Relaxed structures: LiBrF4

In LiBrF4, every Li atom was replaced by Na or K. Each began in the structure of LiBrF4, and the atoms and the lattice relaxed within its symmetry.

LiBrF4 (I-4), relaxed in rev-vdW-DF2 (CP2K):
{"group": "I-4", "cell": {"a": 6.363, "c": 4.511}, "sites": [["Br", "2d", 0, 0.5, 0.75], ["F", "8g", 0.1055, 0.214, 0.7503], ["Li", "2a", 0, 0, 0]]}
